Relaxed structures: HgP2

In HgP2, every Hg atom was replaced by Zn or Cd. Each began in the structure of HgP2, and the atoms and the lattice relaxed within its symmetry.

HgP2 (P63/mmc), relaxed in PBEsol (our DFT code):
{"group": "P6_3/mmc", "cell": {"a": 3.253, "c": 13.548}, "sites": [["Hg", "2b", 0, 0, 0.25], ["P", "4f", "1/3", "2/3", 0.0458]]}

HgP2 (P63/mmc), relaxed in optB88-vdW (VASP):
{"group": "P6_3/mmc", "cell": {"a": 3.318, "c": 14.859}, "sites": [["Hg", "2b", 0, 0, 0.25], ["P", "4f", "1/3", "2/3", 0.0417]]}

HgP2 (P63/mmc), relaxed in BEEF-vdW (VASP) (doubtful: it relaxed to a cell whose proportions differ from the given one's by over 8%):
{"group": "P6_3/mmc", "cell": {"a": 3.328, "c": 15.693}, "sites": [["Hg", "2b", 0, 0, 0.25], ["P", "4f", "1/3", "2/3", 0.0389]]}

HgP2 (P63/mmc), relaxed in r2SCAN (our DFT code) (doubtful: it relaxed to a cell whose proportions differ from the given one's by over 8%):
{"group": "P6_3/mmc", "cell": {"a": 3.28, "c": 15.204}, "sites": [["Hg", "2b", 0, 0, 0.25], ["P", "4f", "1/3", "2/3", 0.0402]]}

HgP2 (P63/mmc), relaxed in HISS+SOC (our DFT code) (doubtful: it relaxed to a cell whose proportions differ from the given one's by over 8%):
{"group": "P6_3/mmc", "cell": {"a": 3.241, "c": 15.4}, "sites": [["Hg", "2b", 0, 0, 0.25], ["P", "4f", "1/3", "2/3", 0.0391]]}

HgP2 (P63/mmc), relaxed in HSE06 (our DFT code) (doubtful: it relaxed to a cell whose proportions differ from the given one's by over 8%):
{"group": "P6_3/mmc", "cell": {"a": 3.27, "c": 15.674}, "sites": [["Hg", "2b", 0, 0, 0.25], ["P", "4f", "1/3", "2/3", 0.0389]]}

HgP2 (P63/mmc), relaxed in LDA (CP2K):
{"group": "P6_3/mmc", "cell": {"a": 3.241, "c": 13.128}, "sites": [["Hg", "2b", 0, 0, 0.25], ["P", "4f", "1/3", "2/3", 0.0469]]}

ZnP2 (P63/mmc), relaxed in optB88-vdW (VASP):
{"group": "P6_3/mmc", "cell": {"a": 3.413, "c": 9.906}, "sites": [["P", "4f", "1/3", "2/3", 0.0656], ["Zn", "2b", 0, 0, 0.25]]}

ZnP2 (P63/mmc), relaxed in BEEF-vdW (VASP):
{"group": "P6_3/mmc", "cell": {"a": 3.393, "c": 9.967}, "sites": [["P", "4f", "1/3", "2/3", 0.0637], ["Zn", "2b", 0, 0, 0.25]]}

ZnP2 (P63/mmc), relaxed in r2SCAN (our DFT code):
{"group": "P6_3/mmc", "cell": {"a": 3.35, "c": 9.765}, "sites": [["P", "4f", "1/3", "2/3", 0.0668], ["Zn", "2b", 0, 0, 0.25]]}

ZnP2 (P63/mmc), relaxed in HISS+SOC (our DFT code):
{"group": "P6_3/mmc", "cell": {"a": 3.313, "c": 9.876}, "sites": [["P", "4f", "1/3", "2/3", 0.0644], ["Zn", "2b", 0, 0, 0.25]]}

ZnP2 (P63/mmc), relaxed in HSE06 (our DFT code):
{"group": "P6_3/mmc", "cell": {"a": 3.329, "c": 9.896}, "sites": [["P", "4f", "1/3", "2/3", 0.0652], ["Zn", "2b", 0, 0, 0.25]]}

ZnP2 (P63/mmc), relaxed in LDA (CP2K):
{"group": "P6_3/mmc", "cell": {"a": 3.3, "c": 9.634}, "sites": [["P", "4f", "1/3", "2/3", 0.0682], ["Zn", "2b", 0, 0, 0.25]]}

CdP2 (P63/mmc), unstable to distortion according to a learned potential, relaxed in PBEsol (our DFT code):
{"group": "P6_3/mmc", "cell": {"a": 3.176, "c": 14.098}, "sites": [["Cd", "2b", 0, 0, 0.25], ["P", "4f", "1/3", "2/3", 0.0451]]}

CdP2 (P63/mmc), unstable to distortion according to a learned potential, relaxed in optB88-vdW (VASP):
{"group": "P6_3/mmc", "cell": {"a": 3.266, "c": 14.633}, "sites": [["Cd", "2b", 0, 0, 0.25], ["P", "4f", "1/3", "2/3", 0.0429]]}

CdP2 (P63/mmc), unstable to distortion according to a learned potential, relaxed in BEEF-vdW (VASP):
{"group": "P6_3/mmc", "cell": {"a": 3.265, "c": 15.172}, "sites": [["Cd", "2b", 0, 0, 0.25], ["P", "4f", "1/3", "2/3", 0.0408]]}

CdP2 (P63/mmc), unstable to distortion according to a learned potential, relaxed in r2SCAN (our DFT code):
{"group": "P6_3/mmc", "cell": {"a": 3.209, "c": 14.92}, "sites": [["Cd", "2b", 0, 0, 0.25], ["P", "4f", "1/3", "2/3", 0.0417]]}

CdP2 (P63/mmc), unstable to distortion according to a learned potential, relaxed in HSE06 (our DFT code):
{"group": "P6_3/mmc", "cell": {"a": 3.202, "c": 15.095}, "sites": [["Cd", "2b", 0, 0, 0.25], ["P", "4f", "1/3", "2/3", 0.0411]]}

CdP2 (P63/mmc), unstable to distortion according to a learned potential, relaxed in LDA (CP2K) (doubtful: it relaxed to a cell whose proportions differ from the given one's by over 8%):
{"group": "P6_3/mmc", "cell": {"a": 3.203, "c": 13.142}, "sites": [["Cd", "2b", 0, 0, 0.25], ["P", "4f", "1/3", "2/3", 0.0476]]}

ZnP2 (P63/mmc), held on the lattice of HgP2, relaxed in PBEsol (our DFT code):
{"group": "P6_3/mmc", "cell": {"a": 3.252, "c": 13.561}, "sites": [["P", "4f", "1/3", "2/3", 0.0463], ["Zn", "2b", 0, 0, 0.25]]}

ZnP2 (P63/mmc), held on the lattice of HgP2, relaxed in optB88-vdW (VASP):
{"group": "P6_3/mmc", "cell": {"a": 3.318, "c": 14.861}, "sites": [["P", "4f", "1/3", "2/3", 0.0419], ["Zn", "2b", 0, 0, 0.25]]}

ZnP2 (P63/mmc), held on the lattice of HgP2, relaxed in BEEF-vdW (VASP) (doubtful: it relaxed to a cell whose proportions differ from the given one's by over 8%):
{"group": "P6_3/mmc", "cell": {"a": 3.328, "c": 15.693}, "sites": [["P", "4f", "1/3", "2/3", 0.039], ["Zn", "2b", 0, 0, 0.25]]}

ZnP2 (P63/mmc), held on the lattice of HgP2, relaxed in r2SCAN (our DFT code) (doubtful: it relaxed to a cell whose proportions differ from the given one's by over 8%):
{"group": "P6_3/mmc", "cell": {"a": 3.28, "c": 15.204}, "sites": [["P", "4f", "1/3", "2/3", 0.0404], ["Zn", "2b", 0, 0, 0.25]]}

ZnP2 (P63/mmc), held on the lattice of HgP2, relaxed in HSE06 (our DFT code) (doubtful: it relaxed to a cell whose proportions differ from the given one's by over 8%):
{"group": "P6_3/mmc", "cell": {"a": 3.27, "c": 15.675}, "sites": [["P", "4f", "1/3", "2/3", 0.039], ["Zn", "2b", 0, 0, 0.25]]}

ZnP2 (P63/mmc), held on the lattice of HgP2, relaxed in LDA (CP2K):
{"group": "P6_3/mmc", "cell": {"a": 3.241, "c": 13.128}, "sites": [["P", "4f", "1/3", "2/3", 0.0476], ["Zn", "2b", 0, 0, 0.25]]}
